Relaxed structures: Zr2WMoN4

Biaxial strain was applied to Zr2WMoN4 in the (001) plane. Positive strain is tensile. Indices refer to the conventional cell of the ordered crystal (Cm). The atoms and the rest of the lattice relaxed, so that the only stress is the imposed one.

Zr2WMoN4 (Cm), relaxed in PBEsol (VASP):
{"group": "Cm", "cell": {"a": 12.662, "b": 2.957, "c": 5.082, "beta": 113.44}, "sites": [["Mo", "2a", 0.0005, 0.5, 0.5046], ["N", "2a", 0.1258, 0, 0.4745], ["N", "2a", 0.1261, 0.5, 0.9399], ["N", "2a", 0.3701, 0, 0.0271], ["N", "2a", 0.3778, 0.5, 0.5423], ["W", "2a", 0.2486, 0.5, 0.7484], ["Zr", "2a", 0.2522, 0, 0.2583], ["Zr", "2a", 0.4988, 0.5, 0.005]]}

Zr2WMoN4 (Cm), -1% biaxial strain in the (001) plane, relaxed in r2SCAN (VASP):
{"group": "Cm", "cell": {"a": 12.581, "b": 2.961, "c": 5.134, "beta": 113.05}, "sites": [["Mo", "2a", 0.0008, 0.5, 0.5033], ["N", "2a", 0.1259, 0, 0.4729], ["N", "2a", 0.1267, 0.5, 0.9428], ["N", "2a", 0.3693, 0, 0.0249], ["N", "2a", 0.3776, 0.5, 0.5445], ["W", "2a", 0.2483, 0.5, 0.7445], ["Zr", "2a", 0.2526, 0, 0.2605], ["Zr", "2a", 0.4987, 0.5, 0.0066]]}

Zr2WMoN4 (Cm), -1% biaxial strain in the (001) plane, relaxed in PBEsol (VASP):
{"group": "Cm", "cell": {"a": 12.535, "b": 2.927, "c": 5.103, "beta": 113.09}, "sites": [["Mo", "2a", 0.0006, 0.5, 0.5046], ["N", "2a", 0.1256, 0, 0.4733], ["N", "2a", 0.126, 0.5, 0.9384], ["N", "2a", 0.3699, 0, 0.0271], ["N", "2a", 0.3778, 0.5, 0.5449], ["W", "2a", 0.2488, 0.5, 0.7476], ["Zr", "2a", 0.2521, 0, 0.2585], ["Zr", "2a", 0.4991, 0.5, 0.0056]]}

Zr2WMoN4 (Cm), -0.5% biaxial strain in the (001) plane, relaxed in r2SCAN (VASP):
{"group": "Cm", "cell": {"a": 12.644, "b": 2.976, "c": 5.123, "beta": 113.23}, "sites": [["Mo", "2a", 0.0008, 0.5, 0.5033], ["N", "2a", 0.1261, 0, 0.4736], ["N", "2a", 0.1267, 0.5, 0.9434], ["N", "2a", 0.3695, 0, 0.025], ["N", "2a", 0.3776, 0.5, 0.5432], ["W", "2a", 0.2483, 0.5, 0.745], ["Zr", "2a", 0.2526, 0, 0.2603], ["Zr", "2a", 0.4986, 0.5, 0.0063]]}

Zr2WMoN4 (Cm), -0.5% biaxial strain in the (001) plane, relaxed in PBEsol (VASP):
{"group": "Cm", "cell": {"a": 12.598, "b": 2.942, "c": 5.092, "beta": 113.26}, "sites": [["Mo", "2a", 0.0006, 0.5, 0.5046], ["N", "2a", 0.1257, 0, 0.4739], ["N", "2a", 0.126, 0.5, 0.9392], ["N", "2a", 0.37, 0, 0.0271], ["N", "2a", 0.3778, 0.5, 0.5436], ["W", "2a", 0.2487, 0.5, 0.748], ["Zr", "2a", 0.2521, 0, 0.2584], ["Zr", "2a", 0.499, 0.5, 0.0053]]}

Zr2WMoN4 (Cm), +0.5% biaxial strain in the (001) plane, relaxed in r2SCAN (VASP):
{"group": "Cm", "cell": {"a": 12.762, "b": 3.006, "c": 5.106, "beta": 113.52}, "sites": [["Mo", "2a", 0.0008, 0.5, 0.4983], ["N", "2a", 0.1264, 0, 0.7781], ["N", "2a", 0.1266, 0.5, 0.3087], ["N", "2a", 0.3697, 0, 0.7144], ["N", "2a", 0.3775, 0.5, 0.2143], ["W", "2a", 0.2481, 0.5, 0.7501], ["Zr", "2a", 0.2526, 0, 0.2453], ["Zr", "2a", 0.4983, 0.5, 0.9909]]}

Zr2WMoN4 (Cm), +0.5% biaxial strain in the (001) plane, relaxed in PBEsol (VASP):
{"group": "Cm", "cell": {"a": 12.704, "b": 2.972, "c": 5.073, "beta": 113.41}, "sites": [["Mo", "2a", 0.0005, 0.5, 0.4965], ["N", "2a", 0.126, 0, 0.7769], ["N", "2a", 0.1261, 0.5, 0.3115], ["N", "2a", 0.3702, 0, 0.7135], ["N", "2a", 0.3778, 0.5, 0.2147], ["W", "2a", 0.2485, 0.5, 0.7481], ["Zr", "2a", 0.2522, 0, 0.2462], ["Zr", "2a", 0.4987, 0.5, 0.9926]]}

Zr2WMoN4 (Cm), +1% biaxial strain in the (001) plane, relaxed in r2SCAN (VASP):
{"group": "Cm", "cell": {"a": 12.765, "b": 3.021, "c": 5.098, "beta": 113.11}, "sites": [["Mo", "2a", 0.0008, 0.5, 0.4983], ["N", "2a", 0.1266, 0.5, 0.3081], ["N", "2a", 0.1267, 0, 0.7779], ["N", "2a", 0.3698, 0, 0.7146], ["N", "2a", 0.3775, 0.5, 0.2155], ["W", "2a", 0.248, 0.5, 0.7492], ["Zr", "2a", 0.2526, 0, 0.2455], ["Zr", "2a", 0.4981, 0.5, 0.9908]]}

Zr2WMoN4 (Cm), +1% biaxial strain in the (001) plane, relaxed in PBEsol (VASP):
{"group": "Cm", "cell": {"a": 12.709, "b": 2.986, "c": 5.065, "beta": 113.0}, "sites": [["Mo", "2a", 0.4995, 0, 0.5035], ["N", "2a", 0.1221, 0, 0.7839], ["N", "2a", 0.1297, 0.5, 0.2863], ["N", "2a", 0.3738, 0.5, 0.2234], ["N", "2a", 0.3739, 0, 0.6892], ["W", "2a", 0.2517, 0, 0.2527], ["Zr", "2a", 0.0014, 0, 0.0074], ["Zr", "2a", 0.2478, 0.5, 0.7537]]}

Zr2WMoN4 (Cm), +1% biaxial strain in the (001) plane, other dimensions held, relaxed in r2SCAN (VASP):
{"group": "Cm", "cell": {"a": 12.816, "b": 3.021, "c": 5.122, "beta": 113.44}, "sites": [["Mo", "2a", 0.0009, 0.5, 0.4979], ["N", "2a", 0.1266, 0, 0.7783], ["N", "2a", 0.1268, 0.5, 0.3088], ["N", "2a", 0.3695, 0, 0.7147], ["N", "2a", 0.3774, 0.5, 0.2146], ["W", "2a", 0.2479, 0.5, 0.7496], ["Zr", "2a", 0.2527, 0, 0.2453], ["Zr", "2a", 0.4981, 0.5, 0.9908]]}

Zr2WMoN4 (Cm), +1% biaxial strain in the (001) plane, other dimensions held, relaxed in PBEsol (VASP):
{"group": "Cm", "cell": {"a": 12.757, "b": 2.986, "c": 5.09, "beta": 113.33}, "sites": [["Mo", "2a", 0.0006, 0.5, 0.4961], ["N", "2a", 0.1261, 0, 0.7771], ["N", "2a", 0.1262, 0.5, 0.3116], ["N", "2a", 0.3701, 0, 0.7137], ["N", "2a", 0.3779, 0.5, 0.2151], ["W", "2a", 0.2483, 0.5, 0.7477], ["Zr", "2a", 0.2523, 0, 0.2463], ["Zr", "2a", 0.4985, 0.5, 0.9924]]}
